Relaxed structures: Ga3P2As

Shear strain was applied to Ga3P2As between [1-100] and [0001]. The strain is the decrease of the right angle between them, in hundredths of a radian. Indices refer to the conventional cell of the ordered crystal (P3m1). On the cubic axes of the simpler crystal in which P and As aren't told apart, [0001] is of the type <111> and [1-100] is of the type <211>. Only the atoms relaxed in the strained cells.

Ga3P2As (P3m1), +1.8% shear strain between [1-100] and [0001], relaxed in PBEsol (VASP):
{"group": "Cm", "cell": {"a": 6.749, "b": 3.896, "c": 9.543, "beta": 91.03}, "sites": [["As", "2a", 0.3323, 0, 0.5828], ["Ga", "2a", 0.0004, 0, 0.9999], ["Ga", "2a", 0.167, 0.5, 0.6737], ["Ga", "2a", 0.3344, 0, 0.3265], ["P", "2a", 0.1659, 0.5, 0.92], ["P", "2a", 0.5, 0.5, 0.247]]}

Ga3P2As (P3m1), +3.6% shear strain between [1-100] and [0001], relaxed in PBEsol (VASP):
{"group": "Cm", "cell": {"a": 6.75, "b": 3.896, "c": 9.544, "beta": 92.06}, "sites": [["As", "2a", 0.3312, 0, 0.5827], ["Ga", "2a", 0.0008, 0, 0.9999], ["Ga", "2a", 0.1673, 0.5, 0.6737], ["Ga", "2a", 0.3355, 0, 0.3266], ["P", "2a", 0.1653, 0.5, 0.92], ["P", "2a", 0.4999, 0.5, 0.247]]}

Ga3P2As (P3m1), +5.4% shear strain between [1-100] and [0001], relaxed in PBEsol (VASP):
{"group": "Cm", "cell": {"a": 6.751, "b": 3.896, "c": 9.546, "beta": 93.09}, "sites": [["As", "2a", 0.33, 0, 0.5827], ["Ga", "2a", 0.0012, 0, 0], ["Ga", "2a", 0.1675, 0.5, 0.6737], ["Ga", "2a", 0.3367, 0, 0.3266], ["P", "2a", 0.1645, 0.5, 0.92], ["P", "2a", 0.5, 0.5, 0.247]]}
